Relaxed structures: Hf2N2S

In Hf2N2S, one N atom in 12 was replaced by C, O or Si. All runs used one cell of 30 atoms, in which the atoms and the lattice relaxed.

Hf2N2S (P63/mmc), relaxed in PBE (VASP):
{"group": "P6_3/mmc", "cell": {"a": 3.591, "c": 12.793}, "sites": [["Hf", "4f", "1/3", "2/3", 0.6021], ["N", "4f", "1/3", "2/3", 0.068], ["S", "2b", 0, 0, 0.25]]}

C substituting for N in Hf2N2S (P63/mmc), 1 in 12, relaxed in PBE (VASP):
{"group": "P31m", "cell": {"a": 6.235, "c": 12.806}, "sites": [["C", "1a", 0, 0, 0.5725], ["Hf", "1a", 0, 0, 0.1021], ["Hf", "1a", 0, 0, 0.3987], ["Hf", "2b", "1/3", "2/3", 0.102], ["Hf", "2b", "1/3", "2/3", 0.3976], ["Hf", "3c", 0, 0.6608, 0.6023], ["Hf", "3c", 0, 0.6671, 0.8982], ["N", "1a", 0, 0, 0.9327], ["N", "2b", "1/3", "2/3", 0.5666], ["N", "2b", "1/3", "2/3", 0.932], ["N", "3c", 0, 0.6663, 0.4299], ["N", "3c", 0, 0.6665, 0.0682], ["S", "3c", 0, 0.3325, 0.7514], ["S", "3c", 0, 0.3336, 0.2492]]}

O substituting for N in Hf2N2S (P63/mmc), 1 in 12, relaxed in PBE (VASP):
{"group": "P31m", "cell": {"a": 6.228, "c": 12.765}, "sites": [["Hf", "1a", 0, 0, 0.1004], ["Hf", "1a", 0, 0, 0.3924], ["Hf", "2b", "1/3", "2/3", 0.1008], ["Hf", "2b", "1/3", "2/3", 0.4], ["Hf", "3c", 0, 0.6621, 0.6023], ["Hf", "3c", 0, 0.6667, 0.899], ["N", "1a", 0, 0, 0.9308], ["N", "2b", "1/3", "2/3", 0.5694], ["N", "2b", "1/3", "2/3", 0.9306], ["N", "3c", 0, 0.6667, 0.0683], ["N", "3c", 0, 0.672, 0.4339], ["O", "1a", 0, 0, 0.5695], ["S", "3c", 0, 0.3309, 0.7471], ["S", "3c", 0, 0.3344, 0.2511]]}

Si substituting for N in Hf2N2S (P63/mmc), 1 in 12, spin-polarized, relaxed in PBE (VASP):
{"group": "P31m", "cell": {"a": 6.338, "c": 12.87}, "sites": [["Hf", "1a", 0, 0, 0.1001], ["Hf", "1a", 0, 0, 0.3912], ["Hf", "2b", "1/3", "2/3", 0.1006], ["Hf", "2b", "1/3", "2/3", 0.3912], ["Hf", "3c", 0, 0.6103, 0.6004], ["Hf", "3c", 0, 0.6658, 0.9018], ["N", "1a", 0, 0, 0.9331], ["N", "2b", "1/3", "2/3", 0.5579], ["N", "2b", "1/3", "2/3", 0.9345], ["N", "3c", 0, 0.6658, 0.4269], ["N", "3c", 0, 0.6666, 0.0689], ["S", "3c", 0, 0.3327, 0.247], ["S", "3c", 0, 0.3388, 0.7569], ["Si", "1a", 0, 0, 0.6019]]}
